Relaxed structures: GeSiO4

In GeSiO4, every Si atom was replaced by Ti or Sn. Each began in the structure of GeSiO4, and the atoms and the lattice relaxed within its symmetry.

GeSiO4 (P63), unstable to distortion according to a learned potential, relaxed in PBEsol:
{"group": "P6_3", "cell": {"a": 5.077, "c": 8.902}, "sites": [["Ge", "2b", "1/3", "2/3", 0.4378], ["O", "2b", "1/3", "2/3", 0.2441], ["O", "6c", 0.0139, 0.3867, 0.0015], ["Si", "2b", "1/3", "2/3", 0.0636]]}

GeTiO4 (P63), relaxed in PBEsol:
{"group": "P6_3", "cell": {"a": 5.61, "c": 9.438}, "sites": [["Ge", "2b", "1/3", "2/3", 0.4372], ["O", "2b", "1/3", "2/3", 0.2529], ["O", "6c", 0.0053, 0.5749, 0.499], ["Ti", "2b", "1/3", "2/3", 0.0628]]}

GeSnO4 (P63), unstable to distortion according to a learned potential, relaxed in PBEsol:
{"group": "P6_3", "cell": {"a": 5.393, "c": 9.741}, "sites": [["Ge", "2b", "1/3", "2/3", 0.4359], ["O", "2b", "1/3", "2/3", 0.2587], ["O", "6c", 0.0234, 0.6581, 0.4978], ["Sn", "2b", "1/3", "2/3", 0.062]]}

GeTiO4 (P63), held on the lattice of GeSiO4, relaxed in PBEsol:
{"group": "P6_3", "cell": {"a": 5.077, "c": 8.902}, "sites": [["Ge", "2b", "1/3", "2/3", 0.4431], ["O", "2b", "1/3", "2/3", 0.2514], ["O", "6c", 0.0087, 0.671, 0.4997], ["Ti", "2b", "1/3", "2/3", 0.0563]]}
